Relaxed structures: La4Ni3O8

In La4Ni3O8, one Ni atom in 6 (site 2 of 2) was replaced by Cl or Pb. All runs used one cell of 30 atoms, in which the atoms and the lattice relaxed.

Cl substituting for Ni (site 2 of 2) in La4Ni3O8 (I4/mmm), 1 in 6, spin-polarized, relaxed in r2SCAN:
30
Lattice="-3.9999 3.9999 0 -4.0011 -4.0011 0 2.0006 2.0006 13.2062" pbc="T T T"
Cl 0 0 1.882
La -2.001 -2.001 1.991
La -2 2 1.989
O -4.004 -1.816 3.496
O -5.816 -0.004 3.496
Ni -4 -0.001 3.498
O -2.185 0.002 3.496
O -3.997 1.814 3.496
La -2.001 -2.001 5.382
La -2 2 5.386
O -1.996 -0.003 6.689
O -4.003 2.003 6.689
O 0.003 1.996 6.689
O -2.003 4.003 6.689
La -4 -0.001 7.924
La 0 0 7.934
O -2 0.031 9.913
O -3.968 1.999 9.913
O -0.031 2 9.913
O -1.999 3.968 9.913
Ni -2 2 9.957
Ni -2.001 -2.001 10.097
La -4.001 -0.001 11.504
La 0 0 11.507
Ni -2.001 -2.001 12.883
Ni -2 2 13.02
O -2 0.096 13.092
O -3.904 2 13.092
O -0.096 2 13.092
O -2 3.904 13.092

Cl substituting for Ni (site 2 of 2) in La4Ni3O8 (I4/mmm), 1 in 6, spin-polarized, relaxed in PBEsol:
30
Lattice="-3.9597 3.9597 0 -3.9597 -3.9597 0 1.9799 1.9799 13.0355" pbc="T T T"
La -1.98 -1.98 1.904
Cl 0 0 1.871
La -1.98 1.98 1.905
O -3.96 -1.803 3.44
O -5.763 0 3.44
Ni -3.96 0 3.424
O -2.157 0 3.44
O -3.96 1.803 3.44
La -1.98 -1.98 5.297
La -1.98 1.98 5.3
O -1.976 -0.001 6.592
O -3.961 1.983 6.592
O 0.001 1.976 6.592
O -1.983 3.961 6.592
La -3.96 0 7.827
La 0 0 7.837
O -1.98 0.006 9.784
O -3.954 1.98 9.784
O -0.006 1.98 9.784
O -1.98 3.954 9.784
Ni -1.98 1.98 9.895
Ni -1.98 -1.98 9.972
La -3.96 0 11.372
La 0 0 11.373
Ni -1.98 -1.98 12.716
Ni -1.98 1.98 12.822
O -1.98 0.087 12.965
O -3.872 1.98 12.965
O -0.087 1.98 12.965
O -1.98 3.872 12.965

Pb substituting for Ni (site 2 of 2) in La4Ni3O8 (I4/mmm), 1 in 6, spin-polarized, relaxed in r2SCAN:
30
Lattice="-4.0187 4.0187 0 -4.0188 -4.0188 0 2.0094 2.0094 13.2105" pbc="T T T"
La -2.009 -2.009 1.655
La -2.009 2.009 1.654
O -4.019 -1.934 3.147
O -5.952 0 3.147
O -2.085 0 3.147
O -4.019 1.934 3.147
Ni -4.019 0 3.164
Pb 0 0 3.985
La -2.009 -2.009 5.494
La -2.009 2.009 5.495
O -2.013 0 6.672
O -4.019 2.006 6.672
O 0 2.013 6.672
O -2.006 4.019 6.672
La -4.019 0 8.025
La 0 0 8.034
Ni -2.009 -2.009 9.915
O -2.008 -0.001 9.86
O -4.02 2.011 9.86
Ni -2.009 2.009 9.918
O 0.001 2.008 9.86
O -2.011 4.02 9.86
La -4.019 0 11.46
La 0 0 11.463
Ni -2.009 -2.009 13.117
O -2.01 -0.006 13.141
O -4.025 2.009 13.141
Ni -2.009 2.009 13.129
O 0.006 2.01 13.141
O -2.009 4.025 13.141

Pb substituting for Ni (site 2 of 2) in La4Ni3O8 (I4/mmm), 1 in 6, spin-polarized, relaxed in PBEsol (doubtful):
30
Lattice="-3.9717 3.9717 0 -3.9717 -3.9717 0 1.9859 1.9859 13.0961" pbc="T T T"
La -1.986 -1.986 1.61
La -1.986 1.986 1.609
O -3.972 -1.866 3.139
O -5.838 0 3.139
O -2.106 0 3.139
O -3.972 1.866 3.139
Ni -3.972 0 3.163
Pb 0 0 3.935
La -1.986 -1.986 5.432
La -1.986 1.986 5.432
O -1.988 0 6.606
O -3.972 1.984 6.606
O 0 1.988 6.606
O -1.984 3.972 6.606
La -3.972 0 7.954
La 0 0 7.962
O -1.985 -0.002 9.762
O -3.974 1.987 9.762
O 0.002 1.985 9.762
O -1.987 3.974 9.762
Ni -1.986 -1.986 9.858
Ni -1.986 1.986 9.864
La -3.972 0 11.362
La 0 0 11.365
Ni -1.986 -1.986 13.012
O -1.986 -0.002 13.038
O -3.974 1.986 13.038
Ni -1.986 1.986 12.99
O 0.002 1.986 13.038
O -1.986 3.974 13.038
